Relaxed structures: Ca2MgPd3As4

In Ca2MgPd3As4, one Pd atom in 12 (4-fold site) was replaced by Pt or Au. All runs used one cell of 40 atoms, in which the atoms and the lattice relaxed.

Ca2MgPd3As4 (P-4m2), relaxed in r2SCAN:
{"group": "P-4m2", "cell": {"a": 4.25, "c": 10.866}, "sites": [["As", "1c", 0.5, 0.5, 0.5], ["As", "1d", 0, 0, 0.5], ["As", "2g", 0, 0.5, 0.854], ["Ca", "2g", 0, 0.5, 0.258], ["Mg", "1a", 0, 0, 0], ["Pd", "1b", 0.5, 0.5, 0], ["Pd", "2g", 0, 0.5, 0.6266]]}

Ca2MgPd3As4 (P-4m2), relaxed in PBEsol:
{"group": "P-4m2", "cell": {"a": 4.196, "c": 10.89}, "sites": [["As", "1c", 0.5, 0.5, 0.5], ["As", "1d", 0, 0, 0.5], ["As", "2g", 0, 0.5, 0.8538], ["Ca", "2g", 0, 0.5, 0.2557], ["Mg", "1a", 0, 0, 0], ["Pd", "1b", 0.5, 0.5, 0], ["Pd", "2g", 0, 0.5, 0.6293]]}

Ca2MgPd3As4 (P-4m2), relaxed in HISS:
{"group": "P-4m2", "cell": {"a": 4.124, "c": 11.335}, "sites": [["As", "1c", 0.5, 0.5, 0.5], ["As", "1d", 0, 0, 0.5], ["As", "2g", 0, 0.5, 0.8535], ["Ca", "2g", 0, 0.5, 0.2483], ["Mg", "1a", 0, 0, 0], ["Pd", "1b", 0.5, 0.5, 0], ["Pd", "2g", 0, 0.5, 0.6344]]}

Ca2MgPd3As4 (P-4m2), relaxed in HSE06:
{"group": "P-4m2", "cell": {"a": 4.144, "c": 11.294}, "sites": [["As", "1c", 0.5, 0.5, 0.5], ["As", "1d", 0, 0, 0.5], ["As", "2g", 0, 0.5, 0.8536], ["Ca", "2g", 0, 0.5, 0.2496], ["Mg", "1a", 0, 0, 0], ["Pd", "1b", 0.5, 0.5, 0], ["Pd", "2g", 0, 0.5, 0.6341]]}

Pt substituting for Pd (4-fold site) in Ca2MgPd3As4 (P-4m2), 1 in 12, relaxed in r2SCAN:
{"group": "I-4m2", "cell": {"a": 8.487, "c": 21.751}, "sites": [["As", "2c", 0, 0.5, 0.25], ["As", "2d", 0, 0.5, 0.75], ["As", "4e", 0, 0, 0.25], ["As", "8h", 0.2497, 0.2503, 0.25], ["As", "8i", 0, 0.2488, 0.0728], ["As", "8i", 0, 0.2504, 0.5728], ["Ca", "8i", 0, 0.2483, 0.3712], ["Ca", "8i", 0, 0.25, 0.8717], ["Mg", "8g", 0.2497, 0.2497, 0], ["Pd", "2b", 0, 0, 0.5], ["Pd", "4f", 0, 0.5, 0.0007], ["Pd", "8i", 0, 0.2496, 0.1862], ["Pd", "8i", 0, 0.2502, 0.6865], ["Pt", "2a", 0, 0, 0]]}

Pt substituting for Pd (4-fold site) in Ca2MgPd3As4 (P-4m2), 1 in 12, relaxed in PBEsol:
{"group": "I-4m2", "cell": {"a": 8.378, "c": 21.815}, "sites": [["As", "2c", 0, 0.5, 0.25], ["As", "2d", 0, 0.5, 0.75], ["As", "4e", 0, 0, 0.25], ["As", "8h", 0.2498, 0.2502, 0.25], ["As", "8i", 0, 0.2493, 0.073], ["As", "8i", 0, 0.2503, 0.573], ["Ca", "8i", 0, 0.2485, 0.3724], ["Ca", "8i", 0, 0.2501, 0.8728], ["Mg", "8g", 0.2499, 0.2499, 0], ["Pd", "2b", 0, 0, 0.5], ["Pd", "4f", 0, 0.5, 0.0006], ["Pd", "8i", 0, 0.2497, 0.1848], ["Pd", "8i", 0, 0.2502, 0.6851], ["Pt", "2a", 0, 0, 0]]}

Pt substituting for Pd (4-fold site) in Ca2MgPd3As4 (P-4m2), 1 in 12, relaxed in HISS:
{"group": "I-4m2", "cell": {"a": 8.248, "c": 22.628}, "sites": [["As", "2c", 0, 0.5, 0.25], ["As", "2d", 0, 0.5, 0.75], ["As", "4e", 0, 0, 0.2498], ["As", "8h", 0.2492, 0.2508, 0.25], ["As", "8i", 0, 0.2473, 0.0725], ["As", "8i", 0, 0.2504, 0.5733], ["Ca", "8i", 0, 0.2483, 0.3757], ["Ca", "8i", 0, 0.2514, 0.8759], ["Mg", "8g", 0.2489, 0.2489, 0.5], ["Pd", "2b", 0, 0, 0.5], ["Pd", "4f", 0, 0.5, 0.0011], ["Pd", "8i", 0, 0.2498, 0.182], ["Pd", "8i", 0, 0.25, 0.6831], ["Pt", "2a", 0, 0, 0]]}

Pt substituting for Pd (4-fold site) in Ca2MgPd3As4 (P-4m2), 1 in 12, relaxed in HSE06:
{"group": "I-4m2", "cell": {"a": 8.288, "c": 22.548}, "sites": [["As", "2c", 0, 0.5, 0.25], ["As", "2d", 0, 0.5, 0.75], ["As", "4e", 0, 0, 0.25], ["As", "8h", 0.2495, 0.2505, 0.25], ["As", "8i", 0, 0.2481, 0.0728], ["As", "8i", 0, 0.2505, 0.5732], ["Ca", "8i", 0, 0.2485, 0.3751], ["Ca", "8i", 0, 0.2509, 0.8754], ["Mg", "8g", 0.2495, 0.2495, 0.5], ["Pd", "2b", 0, 0, 0.5], ["Pd", "4f", 0, 0.5, 0.001], ["Pd", "8i", 0, 0.2497, 0.1825], ["Pd", "8i", 0, 0.2502, 0.6831], ["Pt", "2a", 0, 0, 0]]}

Au substituting for Pd (4-fold site) in Ca2MgPd3As4 (P-4m2), 1 in 12, relaxed in r2SCAN:
{"group": "I-4m2", "cell": {"a": 8.523, "c": 21.76}, "sites": [["As", "2c", 0, 0.5, 0.25], ["As", "2d", 0, 0.5, 0.75], ["As", "4e", 0, 0, 0.2494], ["As", "8h", 0.2493, 0.2507, 0.25], ["As", "8i", 0, 0.2491, 0.5737], ["As", "8i", 0, 0.2581, 0.073], ["Au", "2a", 0, 0, 0], ["Ca", "8i", 0, 0.2479, 0.37], ["Ca", "8i", 0, 0.2508, 0.8701], ["Mg", "8g", 0.2475, 0.2475, 0.5], ["Pd", "2b", 0, 0, 0.5], ["Pd", "4f", 0, 0.5, 0.5027], ["Pd", "8i", 0, 0.2495, 0.6874], ["Pd", "8i", 0, 0.2502, 0.1864]]}

Au substituting for Pd (4-fold site) in Ca2MgPd3As4 (P-4m2), 1 in 12, relaxed in PBEsol:
{"group": "I-4m2", "cell": {"a": 8.397, "c": 21.887}, "sites": [["As", "2c", 0, 0.5, 0.25], ["As", "2d", 0, 0.5, 0.75], ["As", "4e", 0, 0, 0.2494], ["As", "8h", 0.2494, 0.2506, 0.25], ["As", "8i", 0, 0.2492, 0.5739], ["As", "8i", 0, 0.2584, 0.0733], ["Au", "2a", 0, 0, 0], ["Ca", "8i", 0, 0.2478, 0.3714], ["Ca", "8i", 0, 0.2503, 0.8717], ["Mg", "8g", 0.2476, 0.2476, 0.5], ["Pd", "2b", 0, 0, 0.5], ["Pd", "4f", 0, 0.5, 0.5024], ["Pd", "8i", 0, 0.2497, 0.6856], ["Pd", "8i", 0, 0.2502, 0.1847]]}

Au substituting for Pd (4-fold site) in Ca2MgPd3As4 (P-4m2), 1 in 12, relaxed in HISS:
{"group": "I-4m2", "cell": {"a": 8.275, "c": 22.681}, "sites": [["As", "2c", 0, 0.5, 0.25], ["As", "2d", 0, 0.5, 0.75], ["As", "4e", 0, 0, 0.2495], ["As", "8h", 0.2493, 0.2507, 0.25], ["As", "8i", 0, 0.2494, 0.574], ["As", "8i", 0, 0.2562, 0.0729], ["Au", "2a", 0, 0, 0], ["Ca", "8i", 0, 0.2483, 0.3749], ["Ca", "8i", 0, 0.2502, 0.8753], ["Mg", "8g", 0.2462, 0.2462, 0.5], ["Pd", "2b", 0, 0, 0.5], ["Pd", "4f", 0, 0.5, 0.5025], ["Pd", "8i", 0, 0.2498, 0.6834], ["Pd", "8i", 0, 0.25, 0.1824]]}

Au substituting for Pd (4-fold site) in Ca2MgPd3As4 (P-4m2), 1 in 12, relaxed in HSE06:
{"group": "I-4m2", "cell": {"a": 8.314, "c": 22.603}, "sites": [["As", "2c", 0, 0.5, 0.25], ["As", "2d", 0, 0.5, 0.75], ["As", "4e", 0, 0, 0.2496], ["As", "8h", 0.2494, 0.2506, 0.25], ["As", "8i", 0, 0.2494, 0.5739], ["As", "8i", 0, 0.257, 0.0731], ["Au", "2a", 0, 0, 0], ["Ca", "8i", 0, 0.2482, 0.3742], ["Ca", "8i", 0, 0.2501, 0.8746], ["Mg", "8g", 0.2467, 0.2467, 0.5], ["Pd", "2b", 0, 0, 0.5], ["Pd", "4f", 0, 0.5, 0.5024], ["Pd", "8i", 0, 0.2499, 0.6835], ["Pd", "8i", 0, 0.2501, 0.1827]]}
